Relaxed structures: HfZr3S8

In a sheet of HfZr3S8, every Hf atom was replaced by Ti or Sn. Each began in the structure of HfZr3S8, and the atoms and the in-plane lattice relaxed within its symmetry.

A sheet of HfZr3S8, relaxed in PBE:
12
Lattice="7.355 0 0 -3.6775 6.3696 0 0 0 15.9247" pbc="T T F"
S 0 2.123 6.513
S 3.678 2.109 6.516
S -1.826 5.315 6.516
S 1.826 5.315 6.516
Zr 0 0 7.962
Hf 3.678 0 7.962
Zr -1.839 3.185 7.962
Zr 1.839 3.185 7.962
S 1.851 1.054 9.409
S 5.504 1.054 9.409
S 3.678 4.246 9.412
S 0 4.261 9.409

A sheet of Zr3TiS8, relaxed in PBE:
12
Lattice="7.2497 0 0 -3.6249 6.2784 0 0 0 15.8856" pbc="T T F"
S 3.625 2.011 6.516
S 0 2.093 6.471
S -1.742 5.273 6.516
S 1.742 5.273 6.516
Zr 0 0 7.943
Ti 3.625 0 7.943
Zr -1.812 3.139 7.943
Zr 1.812 3.139 7.943
S 1.883 1.006 9.37
S 5.367 1.006 9.37
S 3.625 4.186 9.415
S 0 4.267 9.37

A sheet of Zr3TiS8, held on the lattice of HfZr3S8, relaxed in PBE:
12
Lattice="7.355 0 0 -3.6775 6.3696 0 0 0 15.9247" pbc="T T F"
S 0 2.123 6.516
S 3.677 2.041 6.559
S -1.768 5.349 6.559
S 1.768 5.349 6.559
Zr 0 0 7.962
Ti 3.677 0 7.962
Zr -1.839 3.185 7.962
Zr 1.839 3.185 7.962
S 1.91 1.021 9.366
S 5.445 1.021 9.366
S 3.677 4.246 9.409
S 0 4.328 9.366
